V2MoCr (Fm-3m)

The starting structure is a calculated one from the Alexandria database (agm001100025).

Method
The geometry is from r2SCAN (our DFT code, 500 eV cutoff) under symmetry constraints. Single-point runs followed with the hybrid HSE06 (our DFT code). Values from PBEsol (our DFT code) and the machine-learned potential MACE-MPA-0 follow a separate relaxation.

Computing times, on virtual CPUs of a shared AMD EPYC server
Method | k-points | One run
r2SCAN (our DFT code) | 10×10×10 | 20 s on 1 CPU
r2SCAN (VASP) | 10×10×10 | not given
PBEsol (our DFT code) | 10×10×10 | 13 s on 1 CPU
MS0 (VASP) | 10×10×10 | not given
r2SCAN+rVV10 (our DFT code) | 10×10×10 | 12 s on 1 CPU
HSE06 (our DFT code) | 10×10×10 | 21 s on 6 CPUs
MACE-MPA-0 | n/a | under 1 s on 1 CPU
One run is the wall time to compute the 4-atom cell from scratch, at fixed geometry with those k-points, plus any analysis of its bands, orbitals and charges, which differs between methods.

The properties listed below are for a state with no moment on Cr. HSE06 tends to make a metal's bands too wide and its moments too large, so a GGA is often nearer to measurement. The density of states is a broadened average over interpolated bands, and can be 20% or more from the value at the Fermi level itself.

Structure
data_V2MoCr
_symmetry_space_group_name_H-M 'Fm-3m'
_symmetry_Int_Tables_number 225
_cell_length_a 5.963
_cell_length_b 5.963
_cell_length_c 5.963
_cell_angle_alpha 90
_cell_angle_beta 90
_cell_angle_gamma 90
loop_
_atom_site_label
_atom_site_fract_x
_atom_site_fract_y
_atom_site_fract_z
V1 0.25 0.25 0.25
Cr1 0 0 0.5
Mo1 0 0 0

Properties
Formation energy (eV/atom): r2SCAN gives −0.011, PBEsol gives −0.079, MACE-MPA-0 gives −0.075
Volume per atom (Å³): r2SCAN gives 13.25, PBEsol gives 12.99, MACE-MPA-0 gives 13.49
Bulk modulus (GPa): PBEsol gives 238, MACE-MPA-0 gives 246
Density of states at E_F (states/eV per atom): r2SCAN gives 0.84, HSE06 gives 0.65, PBEsol gives 0.80
Shear modulus (GPa): PBEsol gives 67, MACE-MPA-0 gives 68
Debye temperature from elasticity (K): PBEsol gives 415, MACE-MPA-0 gives 419

It has no band gap in r2SCAN, and the states at the Fermi level are mainly V d and Cr d. It has none in HSE06 either.

Stability
At 0 K, PBEsol finds no imaginary vibration at the zone centre.